BaMg3O4 (Pm-3m)

BaMg3O4 was modelled from MgO (Fm-3m) by replacing 25% of the Mg by Ba in an ordered pattern.

How was it computed?
Structure relaxed by r2SCAN in the program VASP. Also run on that structure: the hybrid HSE06 (Quantum ESPRESSO). Relaxed separately: PBEsol (VASP).

Computing times, on virtual CPUs of a shared Intel Xeon server
Method | k-points | One run
r2SCAN (VASP) | 7×7×7 | not given
PBEsol (VASP) | 7×7×7 | not given
r2SCAN+D4 (VASP) | 7×7×7 | not given
TASK (GPAW) | 7×7×7 | 3 min on 2 CPUs
LC-ωPBE (VASP) | 4×4×4 | not given
HSE06 (Quantum ESPRESSO) | 4×4×4 | not given
One run is the wall time to compute the 8-atom cell from scratch, at fixed geometry with those k-points, plus any analysis of its bands, orbitals and charges, which differs between methods.

A machine-learned potential finds that this structure, once disturbed, distorts and gains at least 434 meV per atom.

Where are the atoms?
The crystal is cubic (Pm-3m). Its primitive cell in JSON:
{"lattice_angstrom": [[0.0, 0.0, 4.7652], [4.7652, 0.0, 0.0], [0.0, 4.7652, 0.0]], "species": ["O", "O", "O", "O", "Ba", "Mg", "Mg", "Mg"], "fractional": [[0.5, 0.5, 0.5], [0.5, 0.0, 0.0], [0.0, 0.5, 0.0], [0.0, 0.0, 0.5], [0.0, 0.0, 0.0], [0.0, 0.5, 0.5], [0.5, 0.0, 0.5], [0.5, 0.5, 0.0]]}

What is known of its stability?
At 0 K, PBEsol finds it unstable, with imaginary vibration at the zone centre (down to 259i cm⁻¹).

What does the calculation predict?
Property | r2SCAN | HSE06 | PBEsol
Band gap (eV) | 0.81 | 1.54 | 0.08
Formation energy (eV/atom) | −2.255 | n/a | −2.150
Volume per atom (Å³) | 13.53 | n/a | 13.43
Bulk modulus (GPa) | n/a | n/a | 111

In r2SCAN the gap is direct in this ordered cell; the valence edge is mainly O p and Ba p; the conduction edge is mainly Mg s and O s. LC-ωPBE typically makes a semiconductor's gap 4.5 eV too wide. The hybrid LC-ωPBE in the program VASP disagrees on the band gap, giving 6.87 eV. TASK in the program GPAW disagrees on the band gap, giving 2.38 eV.